Relaxed structures: Mn2ZnTe3

A uniaxial stress strained Mn2ZnTe3 along [0001]. Positive strain is tensile. Indices refer to the conventional cell of the ordered crystal (P-3m1). On the cubic axes of the simpler crystal in which Mn and Zn aren't told apart, [0001] is of the type <111>. The atoms and the rest of the lattice relaxed, so that the only stress is the imposed one.

Mn2ZnTe3 (P-3m1), spin-polarized, relaxed in PBEsol (GPAW):
{"group": "P-3m1", "cell": {"a": 3.905, "c": 9.945}, "sites": [["Mn", "2d", "1/3", "2/3", 0.1623], ["Te", "1a", 0, 0, 0], ["Te", "2d", "1/3", "2/3", 0.6769], ["Zn", "1b", 0, 0, 0.5]]}

Mn2ZnTe3 (P-3m1), -0.5% uniaxial strain along [0001], spin-polarized, relaxed in PBEsol (GPAW):
{"group": "P-3m1", "cell": {"a": 3.912, "c": 9.891}, "sites": [["Mn", "2d", "1/3", "2/3", 0.1621], ["Te", "1a", 0, 0, 0], ["Te", "2d", "1/3", "2/3", 0.6768], ["Zn", "1b", 0, 0, 0.5]]}

Mn2ZnTe3 (P-3m1), -1% uniaxial strain along [0001], spin-polarized, relaxed in PBEsol (GPAW):
{"group": "P-3m1", "cell": {"a": 3.919, "c": 9.841}, "sites": [["Mn", "2d", "1/3", "2/3", 0.1619], ["Te", "1a", 0, 0, 0], ["Te", "2d", "1/3", "2/3", 0.6767], ["Zn", "1b", 0, 0, 0.5]]}

Mn2ZnTe3 (P-3m1), -1.5% uniaxial strain along [0001], spin-polarized, relaxed in PBEsol (GPAW):
{"group": "P-3m1", "cell": {"a": 3.925, "c": 9.792}, "sites": [["Mn", "2d", "1/3", "2/3", 0.1618], ["Te", "1a", 0, 0, 0], ["Te", "2d", "1/3", "2/3", 0.6765], ["Zn", "1b", 0, 0, 0.5]]}

Mn2ZnTe3 (P-3m1), -1.5% uniaxial strain along [0001], other dimensions held, spin-polarized, relaxed in PBEsol (GPAW):
{"group": "P-3m1", "cell": {"a": 3.907, "c": 9.792}, "sites": [["Mn", "2d", "1/3", "2/3", 0.1617], ["Te", "1a", 0, 0, 0], ["Te", "2d", "1/3", "2/3", 0.6764], ["Zn", "1b", 0, 0, 0.5]]}
